Relaxed structures: SrCaSb

In SrCaSb, one Sb atom in 10 was replaced by Si, Sn or Pb. All runs used one cell of 30 atoms, in which the atoms and the lattice relaxed.

SrCaSb (I4/mmm), relaxed in r2SCAN+rVV10:
{"group": "I4/mmm", "cell": {"a": 4.866, "c": 17.277}, "sites": [["Ca", "4c", 0, 0.5, 0], ["Sb", "4e", 0, 0, 0.3692], ["Sr", "4e", 0, 0, 0.1744]]}

SrCaSb (I4/mmm), relaxed in HSE06:
{"group": "I4/mmm", "cell": {"a": 4.897, "c": 17.339}, "sites": [["Ca", "4c", 0, 0.5, 0], ["Sb", "4e", 0, 0, 0.369], ["Sr", "4e", 0, 0, 0.1742]]}

Si substituting for Sb in SrCaSb (I4/mmm), 1 in 10, spin-polarized, relaxed in r2SCAN:
{"group": "I4", "cell": {"a": 10.875, "c": 17.304}, "sites": [["Ca", "4b", 0, 0.5, 0.0992], ["Ca", "8c", 0.0973, 0.8044, 0.0962], ["Ca", "8c", 0.1018, 0.8002, 0.6008], ["Sb", "2a", 0, 0, 0.2314], ["Sb", "8c", 0.0975, 0.2997, 0.4697], ["Sb", "8c", 0.1002, 0.3003, 0.7301], ["Si", "2a", 0, 0, 0.9742], ["Sr", "2a", 0, 0, 0.426], ["Sr", "2a", 0, 0, 0.7813], ["Sr", "8c", 0.0971, 0.2903, 0.9257], ["Sr", "8c", 0.098, 0.2995, 0.2748]]}

Si substituting for Sb in SrCaSb (I4/mmm), 1 in 10, spin-polarized, relaxed in PBEsol:
{"group": "I4", "cell": {"a": 10.737, "c": 17.118}, "sites": [["Ca", "4b", 0, 0.5, 0.0993], ["Ca", "8c", 0.0973, 0.8041, 0.0961], ["Ca", "8c", 0.1018, 0.8003, 0.6008], ["Sb", "2a", 0, 0, 0.2311], ["Sb", "8c", 0.0974, 0.2998, 0.4697], ["Sb", "8c", 0.1004, 0.3005, 0.73], ["Si", "2a", 0, 0, 0.9744], ["Sr", "2a", 0, 0, 0.4256], ["Sr", "2a", 0, 0, 0.7817], ["Sr", "8c", 0.0972, 0.2905, 0.9252], ["Sr", "8c", 0.0981, 0.2994, 0.2752]]}

Si substituting for Sb in SrCaSb (I4/mmm), 1 in 10, spin-polarized, relaxed in r2SCAN+rVV10:
{"group": "I4", "cell": {"a": 10.818, "c": 17.237}, "sites": [["Ca", "4b", 0, 0.5, 0.0993], ["Ca", "8c", 0.0973, 0.8043, 0.0962], ["Ca", "8c", 0.1018, 0.8002, 0.6008], ["Sb", "2a", 0, 0, 0.2315], ["Sb", "8c", 0.0974, 0.2997, 0.4696], ["Sb", "8c", 0.1002, 0.3003, 0.7302], ["Si", "2a", 0, 0, 0.974], ["Sr", "2a", 0, 0, 0.4258], ["Sr", "2a", 0, 0, 0.7814], ["Sr", "8c", 0.0972, 0.2906, 0.9255], ["Sr", "8c", 0.0981, 0.2995, 0.2749]]}

Si substituting for Sb in SrCaSb (I4/mmm), 1 in 10, spin-polarized, relaxed in HSE06:
{"group": "I4", "cell": {"a": 10.889, "c": 17.298}, "sites": [["Ca", "4b", 0, 0.5, 0.0991], ["Ca", "8c", 0.0973, 0.8042, 0.0962], ["Ca", "8c", 0.1019, 0.7998, 0.6007], ["Sb", "2a", 0, 0, 0.2317], ["Sb", "8c", 0.0973, 0.2994, 0.4695], ["Sb", "8c", 0.1002, 0.3001, 0.7303], ["Si", "2a", 0, 0, 0.9738], ["Sr", "2a", 0, 0, 0.4257], ["Sr", "2a", 0, 0, 0.7817], ["Sr", "8c", 0.097, 0.2898, 0.9256], ["Sr", "8c", 0.0978, 0.2995, 0.2748]]}

Sn substituting for Sb in SrCaSb (I4/mmm), 1 in 10, spin-polarized, relaxed in r2SCAN:
{"group": "I4", "cell": {"a": 10.925, "c": 17.383}, "sites": [["Ca", "4b", 0, 0.5, 0.0997], ["Ca", "8c", 0.0987, 0.8014, 0.0988], ["Ca", "8c", 0.1011, 0.8002, 0.6003], ["Sb", "2a", 0, 0, 0.2319], ["Sb", "8c", 0.0971, 0.2994, 0.4701], ["Sb", "8c", 0.1003, 0.3011, 0.7296], ["Sn", "2a", 0, 0, 0.9703], ["Sr", "2a", 0, 0, 0.4263], ["Sr", "2a", 0, 0, 0.7761], ["Sr", "8c", 0.099, 0.2958, 0.9251], ["Sr", "8c", 0.0994, 0.2998, 0.2751]]}

Sn substituting for Sb in SrCaSb (I4/mmm), 1 in 10, spin-polarized, relaxed in PBEsol:
{"group": "I4", "cell": {"a": 10.785, "c": 17.194}, "sites": [["Ca", "4b", 0, 0.5, 0.0998], ["Ca", "8c", 0.0989, 0.8013, 0.0987], ["Ca", "8c", 0.101, 0.8003, 0.6004], ["Sb", "2a", 0, 0, 0.2316], ["Sb", "8c", 0.0973, 0.2994, 0.4701], ["Sb", "8c", 0.1003, 0.3013, 0.7296], ["Sn", "2a", 0, 0, 0.9702], ["Sr", "2a", 0, 0, 0.4258], ["Sr", "2a", 0, 0, 0.7764], ["Sr", "8c", 0.0991, 0.2963, 0.9247], ["Sr", "8c", 0.0995, 0.2997, 0.2756]]}

Sn substituting for Sb in SrCaSb (I4/mmm), 1 in 10, spin-polarized, relaxed in r2SCAN+rVV10:
{"group": "I4", "cell": {"a": 10.864, "c": 17.314}, "sites": [["Ca", "4b", 0, 0.5, 0.0997], ["Ca", "8c", 0.0987, 0.8014, 0.0988], ["Ca", "8c", 0.1012, 0.8001, 0.6004], ["Sb", "2a", 0, 0, 0.2319], ["Sb", "8c", 0.0971, 0.2994, 0.47], ["Sb", "8c", 0.1003, 0.3011, 0.7298], ["Sn", "2a", 0, 0, 0.9701], ["Sr", "2a", 0, 0, 0.4261], ["Sr", "2a", 0, 0, 0.7762], ["Sr", "8c", 0.099, 0.296, 0.925], ["Sr", "8c", 0.0995, 0.2998, 0.2752]]}

Sn substituting for Sb in SrCaSb (I4/mmm), 1 in 10, spin-polarized, relaxed in HSE06:
{"group": "I4", "cell": {"a": 10.943, "c": 17.376}, "sites": [["Ca", "4b", 0, 0.5, 0.0997], ["Ca", "8c", 0.0988, 0.8013, 0.0988], ["Ca", "8c", 0.1007, 0.8007, 0.6003], ["Sb", "2a", 0, 0, 0.232], ["Sb", "8c", 0.0972, 0.2996, 0.47], ["Sb", "8c", 0.1005, 0.3015, 0.7297], ["Sn", "2a", 0, 0, 0.97], ["Sr", "2a", 0, 0, 0.4265], ["Sr", "2a", 0, 0, 0.7758], ["Sr", "8c", 0.099, 0.2957, 0.925], ["Sr", "8c", 0.0993, 0.2998, 0.2753]]}

Pb substituting for Sb in SrCaSb (I4/mmm), 1 in 10, spin-polarized, relaxed in r2SCAN:
{"group": "I4", "cell": {"a": 10.932, "c": 17.394}, "sites": [["Ca", "4b", 0, 0.5, 0.0997], ["Ca", "8c", 0.0988, 0.801, 0.0991], ["Ca", "8c", 0.101, 0.8002, 0.6003], ["Pb", "2a", 0, 0, 0.9695], ["Sb", "2a", 0, 0, 0.2319], ["Sb", "8c", 0.0971, 0.2994, 0.4702], ["Sb", "8c", 0.1003, 0.3013, 0.7296], ["Sr", "2a", 0, 0, 0.4264], ["Sr", "2a", 0, 0, 0.7754], ["Sr", "8c", 0.0993, 0.2967, 0.925], ["Sr", "8c", 0.0996, 0.2998, 0.2752]]}

Pb substituting for Sb in SrCaSb (I4/mmm), 1 in 10, spin-polarized, relaxed in PBEsol:
{"group": "I4", "cell": {"a": 10.793, "c": 17.207}, "sites": [["Ca", "4b", 0, 0.5, 0.0999], ["Ca", "8c", 0.0991, 0.8008, 0.0991], ["Ca", "8c", 0.1009, 0.8002, 0.6003], ["Pb", "2a", 0, 0, 0.9692], ["Sb", "2a", 0, 0, 0.2316], ["Sb", "8c", 0.0973, 0.2993, 0.4702], ["Sb", "8c", 0.1003, 0.3014, 0.7296], ["Sr", "2a", 0, 0, 0.4259], ["Sr", "2a", 0, 0, 0.7756], ["Sr", "8c", 0.0995, 0.2975, 0.9246], ["Sr", "8c", 0.0998, 0.2998, 0.2756]]}

Pb substituting for Sb in SrCaSb (I4/mmm), 1 in 10, spin-polarized, relaxed in r2SCAN+rVV10:
{"group": "I4", "cell": {"a": 10.87, "c": 17.323}, "sites": [["Ca", "4b", 0, 0.5, 0.0998], ["Ca", "8c", 0.0988, 0.801, 0.0991], ["Ca", "8c", 0.1011, 0.8001, 0.6003], ["Pb", "2a", 0, 0, 0.9693], ["Sb", "2a", 0, 0, 0.232], ["Sb", "8c", 0.0971, 0.2993, 0.47], ["Sb", "8c", 0.1003, 0.3012, 0.7297], ["Sr", "2a", 0, 0, 0.4261], ["Sr", "2a", 0, 0, 0.7756], ["Sr", "8c", 0.0993, 0.2969, 0.9249], ["Sr", "8c", 0.0997, 0.2998, 0.2753]]}

Pb substituting for Sb in SrCaSb (I4/mmm), 1 in 10, spin-polarized, relaxed in HSE06:
{"group": "I4", "cell": {"a": 10.954, "c": 17.379}, "sites": [["Ca", "4b", 0, 0.5, 0.0998], ["Ca", "8c", 0.0991, 0.8008, 0.0991], ["Ca", "8c", 0.1006, 0.8005, 0.6003], ["Pb", "2a", 0, 0, 0.9692], ["Sb", "2a", 0, 0, 0.2319], ["Sb", "8c", 0.0972, 0.2994, 0.4698], ["Sb", "8c", 0.1006, 0.3016, 0.7298], ["Sr", "2a", 0, 0, 0.4266], ["Sr", "2a", 0, 0, 0.7752], ["Sr", "8c", 0.0993, 0.297, 0.925], ["Sr", "8c", 0.0996, 0.2999, 0.2753]]}
